Relaxed structures: Hg2Zn2S3Se

In Hg2Zn2S3Se, every Zn atom was replaced by Mg or Cd. Each began in the structure of Hg2Zn2S3Se, and the atoms and the lattice relaxed within its symmetry.

Hg2Zn2S3Se (P3m1), relaxed in PBEsol (VASP):
{"group": "P3m1", "cell": {"a": 3.989, "c": 13.37}, "sites": [["Hg", "1a", 0, 0, 0.4826], ["Hg", "1b", "1/3", "2/3", 0.7456], ["S", "1a", 0, 0, 0.2941], ["S", "1b", "1/3", "2/3", 0.5598], ["S", "1c", "2/3", "1/3", 0.0689], ["Se", "1a", 0, 0, 0.837], ["Zn", "1a", 0, 0, 0.0189], ["Zn", "1c", "2/3", "1/3", 0.2431]]}

Hg2Zn2S3Se (P3m1), relaxed in WC (GPAW):
{"group": "P3m1", "cell": {"a": 3.987, "c": 13.401}, "sites": [["Hg", "1a", 0, 0, 0.4819], ["Hg", "1b", "1/3", "2/3", 0.7458], ["S", "1a", 0, 0, 0.2935], ["S", "1b", "1/3", "2/3", 0.5601], ["S", "1c", "2/3", "1/3", 0.069], ["Se", "1a", 0, 0, 0.838], ["Zn", "1a", 0, 0, 0.0192], ["Zn", "1c", "2/3", "1/3", 0.2426]]}

Hg2Zn2S3Se (P3m1), relaxed in LDA (CP2K):
{"group": "P3m1", "cell": {"a": 3.945, "c": 13.266}, "sites": [["Hg", "1a", 0, 0, 0.4821], ["Hg", "1b", "1/3", "2/3", 0.7455], ["S", "1a", 0, 0, 0.294], ["S", "1b", "1/3", "2/3", 0.5599], ["S", "1c", "2/3", "1/3", 0.0691], ["Se", "1a", 0, 0, 0.8375], ["Zn", "1a", 0, 0, 0.0189], ["Zn", "1c", "2/3", "1/3", 0.2432]]}

Hg2Cd2S3Se (P3m1), relaxed in PBEsol (VASP):
{"group": "P3m1", "cell": {"a": 4.189, "c": 13.689}, "sites": [["Cd", "1a", 0, 0, 0.0098], ["Cd", "1c", "2/3", "1/3", 0.2521], ["Hg", "1a", 0, 0, 0.4964], ["Hg", "1b", "1/3", "2/3", 0.742], ["S", "1a", 0, 0, 0.3095], ["S", "1b", "1/3", "2/3", 0.5567], ["S", "1c", "2/3", "1/3", 0.0667], ["Se", "1a", 0, 0, 0.8166]]}

Hg2Cd2S3Se (P3m1), relaxed in WC (GPAW):
{"group": "P3m1", "cell": {"a": 4.188, "c": 13.689}, "sites": [["Cd", "1a", 0, 0, 0.0105], ["Cd", "1c", "2/3", "1/3", 0.2517], ["Hg", "1a", 0, 0, 0.4956], ["Hg", "1b", "1/3", "2/3", 0.7424], ["S", "1a", 0, 0, 0.3084], ["S", "1b", "1/3", "2/3", 0.5568], ["S", "1c", "2/3", "1/3", 0.0667], ["Se", "1a", 0, 0, 0.8179]]}

Hg2Cd2S3Se (P3m1), relaxed in LDA (CP2K):
{"group": "P3m1", "cell": {"a": 4.155, "c": 13.589}, "sites": [["Cd", "1a", 0, 0, 0.0086], ["Cd", "1c", "2/3", "1/3", 0.2524], ["Hg", "1a", 0, 0, 0.4968], ["Hg", "1b", "1/3", "2/3", 0.7418], ["S", "1a", 0, 0, 0.3106], ["S", "1b", "1/3", "2/3", 0.5569], ["S", "1c", "2/3", "1/3", 0.0668], ["Se", "1a", 0, 0, 0.8161]]}

Hg2Cd2S3Se (P3m1), held on the lattice of Hg2Zn2S3Se, relaxed in PBEsol (VASP):
{"group": "P3m1", "cell": {"a": 3.99, "c": 13.367}, "sites": [["Cd", "1a", 0, 0, 0.009], ["Cd", "1c", "2/3", "1/3", 0.2509], ["Hg", "1a", 0, 0, 0.4939], ["Hg", "1b", "1/3", "2/3", 0.739], ["S", "1a", 0, 0, 0.3107], ["S", "1b", "1/3", "2/3", 0.5578], ["S", "1c", "2/3", "1/3", 0.0687], ["Se", "1a", 0, 0, 0.8201]]}
